Crystal record: HfAuCu (P4/nmm)

This crystal was modelled from HfPdCu (P4/nmm) by replacing Pd by Au.

Our DFT code relaxed the cell in r2SCAN, with our DFT code's soft PAW datasets, plane waves to 500 eV, Gaussian smearing of 0.1 eV. A copy was also relaxed with the hybrid HSE06 (our DFT code).

Computing times, on virtual CPUs of a shared AMD EPYC server
Method | k-points | One run
r2SCAN (our DFT code) | 10×10×4 | 39 s on 1 CPU
r2SCAN (VASP) | 10×10×4 | not given
TPSS (VASP) | 10×10×4 | not given
TM (VASP) | 10×10×4 | not given
HSE06 (our DFT code) | 8×8×3 | 49 s on 4 CPUs
HSE12+SOC (our DFT code) | 8×8×3 | 2.4 min on 12 CPUs
One run is the wall time to compute the 6-atom cell from scratch, at fixed geometry with those k-points, plus any analysis of its bands, orbitals and charges, which differs between methods.

The plasma energy is the unscreened one, from the bands' slopes on the Fermi surface, which was sampled on a fine grid of its own, and not on the k-mesh. It is not the plasmon's energy, which is shifted by transitions between bands. Among metals that have been measured, Drude fits to optical data mostly come within 10% of such values for simple and noble metals. They are up to about 40% lower for transition metals and their compounds, and lower still for strongly correlated ones. The mean over directions is a root mean square. Spin-orbit coupling can matter with Au and Hf: in tests on metals with 5d elements, it lowered the plasma energy by 5% typically and 17% at most. The product ρλ of resistivity and mean free path follows from the Fermi surface alone, which was sampled on a fine grid of its own, and not on the k-mesh. It assumes one mean free path λ for all electrons, and gives neither ρ nor λ by itself. The smaller it is, the less resistivity a thin film's or wire's surfaces add. As a guide to real films it is rough: among metals that have been measured, fits to resistivity against thickness match it for some, and are larger for most, at times tenfold. The mean over directions is a harmonic one, and can be far from the value in any one direction: here the values in the basal plane and along c differ by a factor of up to 2.1. Spin-orbit coupling can matter with Au and Hf: in tests on W and Pt, it raised ρλ by 10 to 25%. HSE06 tends to make a metal's bands too wide and its moments too large, so a GGA is often nearer to measurement.

Formation energy (eV/atom): r2SCAN gives −0.331, HSE06 gives −0.312
Volume per atom (Å³): r2SCAN gives 16.75, HSE06 gives 16.95
Drude plasma energy (mean over directions), in eV: r2SCAN gives 2.97
Resistivity times mean free path, ρλ (mean over directions), in 10⁻¹⁶ Ω m²: r2SCAN gives 22.4

It has no band gap in r2SCAN. It has none in HSE06 or HSE12+SOC either.

At 0 K, PBEsol in our DFT code finds an imaginary vibration in a supercell of 192 atoms, which may only come from too few k-points, though HSE06 finds no imaginary vibration at the zone centre.

The crystal is tetragonal, P4/nmm (No. 129, origin choice 1), with a = 3.437 Å, c = 8.508 Å. Its sites are Cu 2c (0, 1/2, 0.071); Au 2c (0, 1/2, 0.409); Hf 2c (1/2, 0, 0.238).